NaHgAs3O6 (R3)

NaHgAs3O6 was derived from CsCdN3O6 (R3) by replacing N by As, then replacing Cd by Hg, then replacing Cs by Na.

Method
Structure relaxed by PBEsol in the program VASP. Also run on that structure: the hybrid HSE06@PBE (GPAW). Relaxed separately: the machine-learned potential MACE-MPA-0.

Computing times, on virtual CPUs of a shared AMD EPYC server
Method | k-points | One run
PBEsol (VASP) | 4×4×4 | not given
r2SCAN (GPAW) | 4×4×4 | 11 min on 4 CPUs
HSE06@PBE (GPAW) | 2×2×2 | 73 s on 2 CPUs
MACE-MPA-0 | n/a | under 1 s on 1 CPU
One run is the wall time to compute the 11-atom cell from scratch, at fixed geometry with those k-points, plus any analysis of its bands, orbitals and charges, which differs between methods.

A machine-learned potential finds that this structure, once disturbed, distorts and gains at least 5 meV per atom. Spin-orbit coupling is left out of the properties listed below, though the crystal holds Hg.

Structure
The crystal is trigonal (R3). Its primitive cell in extended XYZ format, in Å:
11
Lattice="4.8822 -2.8187 2.4939 0 5.6374 2.4939 -4.8822 -2.8187 2.4939" pbc="T T T"
As 1.782 -3.892 3.867
As -4.262 0.403 3.867
As 2.48 3.489 3.867
O 1.19 -2.32 4.646
O 1.414 2.191 4.646
O 1.588 -0.716 1.547
O -0.174 1.734 1.547
O -1.415 -1.018 1.547
O -2.605 0.129 4.646
Hg 0 0 7.357
Na 0 0 3.085

Na has 3 O at 2.32 Å; Hg has 3 As at 2.69 and 3 O at 2.41 Å.

Properties
Property | Method and value
Band gap (eV) | PBEsol gives 1.52, HSE06@PBE gives 2.79
Formation energy (eV/atom) | PBEsol gives −1.133, MACE-MPA-0 gives −1.214
Volume per atom (Å³) | PBEsol gives 18.72, MACE-MPA-0 gives 18.98
Mean static permittivity | PBEsol gives 12.4
Long-wavelength refractive index | PBEsol gives 2.07
Highest TO phonon at Γ (cm⁻¹) | PBEsol gives 821, MACE-MPA-0 gives 772

In PBEsol the gap is indirect; the valence edge is mainly O p; the conduction edge is mainly Hg s, O p and As s.

Stability
At 0 K, PBEsol finds almost no stiffness against one strain.